Computed properties of CoRuGeSi (Pm)

This crystal was modelled from Ni2GeSi (Pmc21; itself made from NiSi by substitution) by replacing 50% of the Ni by Co in an ordered pattern, then replacing Ni by Ru.

VASP relaxed the cell in PBE, with PBE PAW potentials (Si, Co, Ge_d, Ru_pv), a 500 eV cutoff, Gaussian smearing of 0.1 eV. A copy was also relaxed with the machine-learned potential PET-OMat-S.

Computing times, on virtual CPUs of a shared server
Method | k-points | One run
PBE (VASP) | 11×6×7 | 3.7 min on 6 CPUs
PET-OMat-S | n/a | under 1 s on 1 CPU
One run is the wall time to compute the 8-atom cell from scratch, at fixed geometry with those k-points, plus any analysis of its bands, orbitals and charges, which differs between methods.

The density of states is a broadened average over interpolated bands, and can be 20% or more from the value at the Fermi level itself. The spins were started parallel, and another order may lie lower.

data_CoRuGeSi
_symmetry_space_group_name_H-M 'Pm'
_symmetry_Int_Tables_number 6
_cell_length_a 5.676
_cell_length_b 3.033
_cell_length_c 6.292
_cell_angle_alpha 90
_cell_angle_beta 90.79
_cell_angle_gamma 90
loop_
_atom_site_label
_atom_site_fract_x
_atom_site_fract_y
_atom_site_fract_z
Si1 0.8137 0 0.6891
Si2 0.3017 0 0.3117
Ru1 0.509 0.5 0.5522
Co1 0.4998 0 0.9427
Co2 0.0049 0.5 0.4515
Ru2 0.9956 0 0.0563
Ge1 0.1935 0.5 0.8066
Ge2 0.6819 0.5 0.1899

At 0 K, PET-OMat-S finds no imaginary vibration in a supercell of 16 atoms.

Property | Method and value
Formation energy (eV/atom) | PBE gives −0.340, PET-OMat-S gives −0.340
Spin moment per atom (μB) | PBE gives 0.13
Volume per atom (Å³) | PBE gives 13.54, PET-OMat-S gives 13.52
Bulk modulus (GPa) | PET-OMat-S gives 177
Density of states at E_F (states/eV per atom) | PBE gives 0.58

It has no band gap in PBE, and the states at the Fermi level are mainly Co d and Ru d.